Orthorhombic Ni2SeO from first principles

This crystal was built from CuO (C2/c) by replacing Cu by Cr, then replacing Cr by Ni, then replacing 50% of the O by Se in an ordered pattern.

Structure relaxed by r2SCAN in our DFT code. Relaxed separately: PBEsol (our DFT code), the machine-learned potential PET-MAD-S 1.6 and TM (VASP).

Computing times, on virtual CPUs of a shared AMD EPYC server
Method | k-points | One run
r2SCAN (our DFT code) | 10×10×10 | 2.5 min on 1 CPU
PBEsol (our DFT code) | 10×10×10 | 69 s on 1 CPU
TM (VASP) | 10×10×10 | not given
r2SCAN+rVV10 (our DFT code) | 10×10×10 | 82 s on 1 CPU
HISS (our DFT code) | 10×10×10 | 52 s on 16 CPUs
HSE06 (our DFT code) | 10×10×10 | 49 s on 16 CPUs
PET-MAD-S 1.6 | n/a | under 1 s on 1 CPU
One run is the wall time to compute the 8-atom cell from scratch, at fixed geometry with those k-points, plus any analysis of its bands, orbitals and charges, which differs between methods.

A machine-learned potential finds that this structure, once disturbed, distorts and gains at least 219 meV per atom. The properties listed below are for a state with no moment on Ni. TM is Tao and Mo's meta-GGA, which comes from an expansion of the density matrix. The density of states is a broadened average over interpolated bands, and can be 20% or more from the value at the Fermi level itself.

Formation energy (eV/atom): r2SCAN gives −0.353, PBEsol gives −0.273, TM gives −0.249
Volume per atom (Å³): r2SCAN gives 13.78, PBEsol gives 13.38, PET-MAD-S 1.6 gives 13.68, TM gives 13.49
Density of states within 0.4 eV of E_F (states/eV per atom): r2SCAN gives 0.67, PBEsol gives 0.77, TM gives 0.75

It has no band gap in r2SCAN, and the states at the Fermi level are mainly Ni d. The hybrid HSE06 in our DFT code disagrees on the formation energy, giving −0.509 eV/atom. PBEsol+DMFT in the program w2dynamics has no result, as it moved more charge than its fixed density allows.

At 0 K, r2SCAN finds no imaginary vibration at the zone centre, though PBEsol finds almost no stiffness against one strain.

data_Ni2SeO
_symmetry_space_group_name_H-M 'Fmmm'
_symmetry_Int_Tables_number 69
_cell_length_a 6.193
_cell_length_b 6.294
_cell_length_c 11.312
_cell_angle_alpha 90
_cell_angle_beta 90
_cell_angle_gamma 90
loop_
_atom_site_label
_atom_site_fract_x
_atom_site_fract_y
_atom_site_fract_z
Se1 0 0 0.1168
O1 0 0 0.3667
Ni1 0 0.25 0.25
Ni2 0.2898 0 0